Relaxed structures: Ru2PtNi

In Ru2PtNi, every Pt atom was replaced by Mo or Ir. Each began in the structure of Ru2PtNi, and the atoms and the lattice relaxed within its symmetry.

Ru2PtNi (P-6m2), relaxed in SCAN (VASP):
{"group": "P-6m2", "cell": {"a": 2.672, "c": 8.396}, "sites": [["Ni", "1e", "2/3", "1/3", 0], ["Pt", "1f", "2/3", "1/3", 0.5], ["Ru", "2h", "1/3", "2/3", 0.2362]]}

Ru2MoNi (P-6m2), relaxed in PBEsol (VASP):
{"group": "P-6m2", "cell": {"a": 2.703, "c": 8.374}, "sites": [["Mo", "1f", "2/3", "1/3", 0.5], ["Ni", "1e", "2/3", "1/3", 0], ["Ru", "2h", "1/3", "2/3", 0.2405]]}

Ru2MoNi (P-6m2), relaxed in SCAN (VASP):
{"group": "P-6m2", "cell": {"a": 2.701, "c": 8.347}, "sites": [["Mo", "1f", "2/3", "1/3", 0.5], ["Ni", "1e", "2/3", "1/3", 0], ["Ru", "2h", "1/3", "2/3", 0.24]]}

Ru2IrNi (P-6m2), relaxed in SCAN (VASP):
{"group": "P-6m2", "cell": {"a": 2.654, "c": 8.312}, "sites": [["Ir", "1f", "2/3", "1/3", 0.5], ["Ni", "1e", "2/3", "1/3", 0], ["Ru", "2h", "1/3", "2/3", 0.2433]]}
